Computed properties of Mn2GeI6 (P-31m)

The starting structure is a calculated one from the Alexandria database (agm005688294).

Structure relaxed by r2SCAN+rVV10 in our DFT code. Also run on that structure: the hybrid HSE06 (VASP). Relaxed separately: rVV10 (our DFT code).

Computing times, on virtual CPUs of a shared AMD EPYC server
Method | k-points | One run
r2SCAN+rVV10 (our DFT code) | 4×4×4 | 47 s on 2 CPUs
r2SCAN+rVV10 (VASP) | 4×4×4 | not given
rVV10 (our DFT code) | 4×4×4 | 60 s on 1 CPU
SCAN+rVV10 (VASP) | 4×4×4 | not given
r2SCAN (our DFT code) | 4×4×4 | 55 s on 1 CPU
HSE06 (VASP) | 2×2×2 | not given
HSEsol (VASP) | 2×2×2 | not given
PBEsol+DMFT (w2dynamics) | 6×6×6 | not given
One run is the wall time to compute the 9-atom cell from scratch, at fixed geometry with those k-points, plus any analysis of its bands, orbitals and charges, which differs between methods. DMFT's k-points and times are for primitive cells, which can have fewer atoms, and one run covers its bands and all the iterations of its loop.

Spin-orbit coupling is left out of the properties listed below, though the crystal holds I. The formation energy's elemental references include the I2 molecule and antiferromagnetic fcc Mn. Bulk Mn2GeI6 was computed with parallel spins. At its relaxed geometry under rVV10, the lower of two antiparallel starts ends about 15 meV per magnetic atom lower, so the moment, gap and stability given are not the ground state's.

The crystal is trigonal (P-31m). Its primitive cell in POSCAR format:
Mn2GeI6
1.0
7.2084 0 0
-3.6042 6.2427 0
0 0 6.8376
Mn Ge I
2 1 6
Direct
0.3333 0.6667 0
0.6667 0.3333 0
0 0 0
0.3421 0 0.2454
0.6579 0 0.7546
0 0.3421 0.2454
0 0.6579 0.7546
0.6579 0.6579 0.2454
0.3421 0.3421 0.7546

Mn has 6 I at 2.91 Å; Ge has 6 I at 2.98 Å.

Property | r2SCAN+rVV10 | HSE06 | rVV10
Band gap (eV) | 2.31 | 3.25 | 1.37
Formation energy (eV/atom) | −0.929 | n/a | −0.724
Spin moment per atom (μB) | 1.11 | 1.11 | 1.11
Volume per atom (Å³) | 34.19 | n/a | 34.58
Bulk modulus (GPa) | n/a | n/a | 21
Harmonic-mean hole mass (m_e) | 1.31 | n/a | n/a

In r2SCAN+rVV10 the valence edge is mainly I p and Ge s; the conduction edge is mainly Mn d. Dynamical mean-field theory (PBEsol+DMFT in w2dynamics; U = 6.8 eV and J = 0.76 eV on Mn d; a static U of 3 eV on I p) describes the paramagnet at 600 K. Such results depend on U and J, and a gap is typically 0.6 eV off. The paramagnet is an insulator, whose states are 15% Mn d just below the gap and 1% just above. It has a gap of about 3.2 eV and unscreened d moments of up to 4.9 μB.

At 0 K, rVV10 finds no imaginary vibration at the zone centre.